Trigonal Ta5MoC6 from first principles

This crystal was modelled from Ta5NbC6 (P-3m1; itself made from TaC by substitution) by replacing Nb by Mo.

PBE: plane-wave DFT (GPAW), gave the structure
PET-MAD-S 1.6: machine-learned potential, relaxed for itself

Computing times, on virtual CPUs of a shared server
Method | k-points | One run
PBE (GPAW) | 11×11×2 | 2.6 min on 2 CPUs
PET-MAD-S 1.6 | n/a | under 1 s on 1 CPU
One run is the wall time to compute the 12-atom cell from scratch, at fixed geometry with those k-points, plus any analysis of its bands, orbitals and charges, which differs between methods.

A machine-learned potential finds that this structure, once disturbed, distorts and gains at least 6 meV per atom. The density of states is a broadened average over interpolated bands, and can be 20% or more from the value at the Fermi level itself. The formation energy's elemental references include diamond-cubic C.

Formation energy (eV/atom): PBE gives −0.529, PET-MAD-S 1.6 gives −0.596
Volume per atom (Å³): PBE gives 11.08, PET-MAD-S 1.6 gives 10.97
Bulk modulus (GPa): PET-MAD-S 1.6 gives 263
Density of states within 0.4 eV of E_F (states/eV per atom): PBE gives 0.36

It has no band gap in PBE, and the states at the Fermi level are mainly Ta d and Mo d.

At 0 K, PET-MAD-S 1.6 finds it unstable, with imaginary vibration in a supercell of 48 atoms (down to 215i cm⁻¹).

data_Ta5MoC6
_symmetry_space_group_name_H-M 'P-3m1'
_symmetry_Int_Tables_number 164
_cell_length_a 3.156
_cell_length_b 3.156
_cell_length_c 15.413
_cell_angle_alpha 90
_cell_angle_beta 90
_cell_angle_gamma 120
loop_
_atom_site_label
_atom_site_fract_x
_atom_site_fract_y
_atom_site_fract_z
C1 0.6667 0.3333 0.0816
C2 0 0 0.2475
C3 0.3333 0.6667 0.416
Mo1 0 0 0
Ta1 0.3333 0.6667 0.1633
Ta2 0.6667 0.3333 0.3323
Ta3 0 0 0.5